Relaxed structures: H2VSeO5

In H2VSeO5, one Se atom in 4 was replaced by Ga or Sb. All runs used one cell of 36 atoms, in which the atoms and the lattice relaxed.

Sb substituting for Se in H2VSeO5 (P-1), 1 in 4, spin-polarized, relaxed in rVV10:
36
Lattice="-3.0887 -5.5961 0.116 4.6459 -1.0288 6.1761 -3.9618 4.4674 6.059" pbc="T T T"
O -0.597 -0.761 0.882
V -2.494 -4.649 1.338
O -0.938 -3.432 1.285
Se -0.36 -2.052 2.132
O 0.691 0.392 3.011
O -1.779 -1.564 3.108
Sb -1.033 1.033 3.964
H 1.852 -0.169 4.274
H -4.033 -0.133 4.369
O -3.26 2.52 4.761
O -0.502 -3.151 4.861
V -1.716 -2.097 5.034
O 2.456 -0.429 5.022
O -3.314 -0.306 5.031
O -3.253 -3.059 5.092
O -0.669 -0.409 5.393
H 2.184 0.104 5.8
H -3.583 0.149 5.858
H -4.453 -2.142 6.364
H 1.223 -2.211 6.534
O -1.791 -1.886 7.045
O -4.865 -1.761 7.177
O 0.939 -1.737 7.346
V -0.705 -0.156 7.336
O 0.911 1.033 7.306
O -1.931 0.888 7.546
O 0.91 -4.633 7.632
H -4.295 -2.035 7.934
H 1.564 -2.005 8.059
Se -1.663 -3.193 8.311
O -3.085 -2.676 9.203
O -0.565 -0.613 9.342
Se -1.983 -0.092 10.246
O -1.449 1.28 11.127
V 0.129 2.503 11.089
O -1.828 -1.386 11.51
